Relaxed structures: MgF2

In MgF2, a fraction x of the Mg atoms was replaced by Ca. Every composition used one cell of 12 atoms with 4 of these sites, and the atoms and the lattice relaxed.

MgF2 (P42/mnm), relaxed in HSE06 (our DFT code):
{"group": "P4_2/mnm", "cell": {"a": 4.641, "c": 3.054}, "sites": [["F", "4f", 0.1965, 0.8035, 0.5], ["Mg", "2a", 0, 0, 0]]}

MgF2 (P42/mnm), relaxed in GAM (VASP):
{"group": "P4_2/mnm", "cell": {"a": 4.679, "c": 3.087}, "sites": [["F", "4f", 0.1967, 0.8033, 0.5], ["Mg", "2a", 0, 0, 0]]}

MgF2 (P42/mnm), relaxed in PBE0 (our DFT code):
{"group": "P4_2/mnm", "cell": {"a": 4.64, "c": 3.055}, "sites": [["F", "4f", 0.1965, 0.8035, 0.5], ["Mg", "2a", 0, 0, 0]]}

CaMg3F8 (Immm), relaxed in HSE06 (our DFT code):
{"group": "Immm", "cell": {"a": 6.382, "b": 6.688, "c": 6.864}, "sites": [["Ca", "2a", 0, 0, 0], ["F", "4i", 0, 0, 0.3182], ["F", "4j", 0, 0.5, 0.1892], ["F", "8n", 0.2251, 0.296, 0.5], ["Mg", "2b", 0, 0.5, 0.5], ["Mg", "4f", 0.246, 0, 0.5]]}

CaMg3F8 (Immm), relaxed in PBEsol (our DFT code):
{"group": "Immm", "cell": {"a": 6.379, "b": 6.681, "c": 6.835}, "sites": [["Ca", "2a", 0, 0, 0], ["F", "4i", 0, 0, 0.3176], ["F", "4j", 0, 0.5, 0.1901], ["F", "8n", 0.2263, 0.2963, 0.5], ["Mg", "2b", 0, 0.5, 0.5], ["Mg", "4f", 0.2468, 0, 0.5]]}

CaMg3F8 (Immm), relaxed in r2SCAN (our DFT code):
{"group": "Immm", "cell": {"a": 6.367, "b": 6.662, "c": 6.825}, "sites": [["Ca", "2a", 0, 0, 0], ["F", "4i", 0, 0, 0.3181], ["F", "4j", 0, 0.5, 0.1903], ["F", "8n", 0.225, 0.2956, 0.5], ["Mg", "2b", 0, 0.5, 0.5], ["Mg", "4f", 0.2466, 0, 0.5]]}

CaMg3F8 (Immm), relaxed in PBE0 (our DFT code):
{"group": "Immm", "cell": {"a": 6.382, "b": 6.686, "c": 6.862}, "sites": [["Ca", "2a", 0, 0, 0], ["F", "4i", 0, 0, 0.3182], ["F", "4j", 0, 0.5, 0.1893], ["F", "8n", 0.2251, 0.2961, 0.5], ["Mg", "2b", 0, 0.5, 0.5], ["Mg", "4f", 0.2461, 0, 0.5]]}

CaMgF4 (I41md), relaxed in HSE06 (our DFT code):
{"group": "I4_1md", "cell": {"a": 6.97, "c": 6.639}, "sites": [["Ca", "4a", 0, 0, 0.7507], ["F", "8b", 0, 0.1871, 0.0257], ["F", "8b", 0, 0.1964, 0.4752], ["Mg", "4a", 0, 0, 0.2475]]}

CaMgF4 (I41md), relaxed in PBEsol (our DFT code):
{"group": "I4_1md", "cell": {"a": 6.936, "c": 6.622}, "sites": [["Ca", "4a", 0, 0, 0.7504], ["F", "8b", 0, 0.1875, 0.0242], ["F", "8b", 0, 0.1972, 0.4766], ["Mg", "4a", 0, 0, 0.2481]]}

CaMgF4 (I41md), relaxed in GAM (VASP):
{"group": "I4_1md", "cell": {"a": 7.027, "c": 6.701}, "sites": [["Ca", "4a", 0, 0, 0.7505], ["F", "8b", 0, 0.1874, 0.0258], ["F", "8b", 0, 0.1966, 0.4753], ["Mg", "4a", 0, 0, 0.2473]]}

CaMgF4 (I41md), relaxed in PBE0 (our DFT code):
{"group": "I4_1md", "cell": {"a": 6.967, "c": 6.639}, "sites": [["Ca", "4a", 0, 0, 0.7507], ["F", "8b", 0, 0.1871, 0.0256], ["F", "8b", 0, 0.1964, 0.4753], ["Mg", "4a", 0, 0, 0.2475]]}

Ca3MgF8 (Immm), relaxed in HSE06 (our DFT code):
{"group": "Immm", "cell": {"a": 6.873, "b": 7.155, "c": 7.171}, "sites": [["Ca", "2d", 0, 0.5, 0], ["Ca", "4e", 0.2499, 0.5, 0.5], ["F", "4g", 0, 0.1955, 0], ["F", "4h", 0, 0.2896, 0.5], ["F", "8m", 0.2253, 0, 0.3159], ["Mg", "2c", 0, 0, 0.5]]}

Ca3MgF8 (Immm), relaxed in PBEsol (our DFT code):
{"group": "Immm", "cell": {"a": 6.84, "b": 7.11, "c": 7.123}, "sites": [["Ca", "2d", 0, 0.5, 0], ["Ca", "4e", 0.2496, 0.5, 0.5], ["F", "4g", 0, 0.195, 0], ["F", "4h", 0, 0.2902, 0.5], ["F", "8m", 0.2268, 0, 0.3152], ["Mg", "2c", 0, 0, 0.5]]}

Ca3MgF8 (Immm), relaxed in PBE0 (our DFT code):
{"group": "Immm", "cell": {"a": 6.873, "b": 7.152, "c": 7.168}, "sites": [["Ca", "2d", 0, 0.5, 0], ["Ca", "4e", 0.2499, 0.5, 0.5], ["F", "4g", 0, 0.1954, 0], ["F", "4h", 0, 0.2897, 0.5], ["F", "8m", 0.2254, 0, 0.3159], ["Mg", "2c", 0, 0, 0.5]]}

CaF2 (P42/mnm), relaxed in HSE06 (our DFT code):
{"group": "P4_2/mnm", "cell": {"a": 5.198, "c": 3.567}, "sites": [["Ca", "2a", 0, 0, 0], ["F", "4f", 0.1926, 0.8074, 0.5]]}

CaF2 (P42/mnm), relaxed in GAM (VASP):
{"group": "P4_2/mnm", "cell": {"a": 5.238, "c": 3.594}, "sites": [["Ca", "2a", 0, 0, 0], ["F", "4f", 0.1931, 0.8069, 0.5]]}

CaF2 (P42/mnm), relaxed in PBE0 (our DFT code):
{"group": "P4_2/mnm", "cell": {"a": 5.195, "c": 3.566}, "sites": [["Ca", "2a", 0, 0, 0], ["F", "4f", 0.1925, 0.8075, 0.5]]}
